Pb3HfSn2O9 (P4/mmm)

This crystal was derived from Pb3HfTi2O9 (P4/mmm; itself made from PbTiO3 by substitution) by replacing Ti by Sn.

How was it computed?
Structure relaxed by PBE in the program VASP. Also run on that structure: r2SCAN (VASP). Relaxed separately: the machine-learned potential SevenNet-l3i5.

Computing times, on virtual CPUs of a shared server
Method | k-points | One run
PBE (VASP) | 8×8×3 | 2.7 min on 6 CPUs
r2SCAN (VASP) | 8×8×3 | 4.8 min on 6 CPUs
SevenNet-l3i5 | n/a | 1 s on 1 CPU
One run is the wall time to compute the 15-atom cell from scratch, at fixed geometry with those k-points, plus any analysis of its bands, orbitals and charges, which differs between methods.

A machine-learned potential finds that this structure, once disturbed, distorts and gains at least 28 meV per atom. Spin-orbit coupling is left out of the properties listed below, though the crystal holds Pb.

Where are the atoms?
data_Pb3HfSn2O9
_symmetry_space_group_name_H-M 'P4/mmm'
_symmetry_Int_Tables_number 123
_cell_length_a 4.144
_cell_length_b 4.144
_cell_length_c 12.352
_cell_angle_alpha 90
_cell_angle_beta 90
_cell_angle_gamma 90
loop_
_atom_site_label
_atom_site_fract_x
_atom_site_fract_y
_atom_site_fract_z
O1 0.5 0.5 0.3324
O2 0 0.5 0.5
O3 0 0.5 0.1671
O4 0.5 0.5 0
Sn1 0.5 0.5 0.1666
Hf1 0.5 0.5 0.5
Pb1 0 0 0.3317
Pb2 0 0 0

What does the calculation predict?
Property | PBE | SevenNet-l3i5 | r2SCAN
Band gap (eV) | 1.65 | n/a | 2.24
Formation energy (eV/atom) | −1.758 | −1.756 | n/a
Volume per atom (Å³) | 14.14 | 14.14 | n/a
Harmonic-mean electron mass (m_e) | 0.320 | n/a | n/a

In PBE the gap is indirect; the valence edge is mainly O p; the conduction edge is mainly Sn s.

What is known of its stability?
At 0 K, SevenNet-l3i5 finds it unstable, with imaginary vibration at the zone centre (down to 103i cm⁻¹).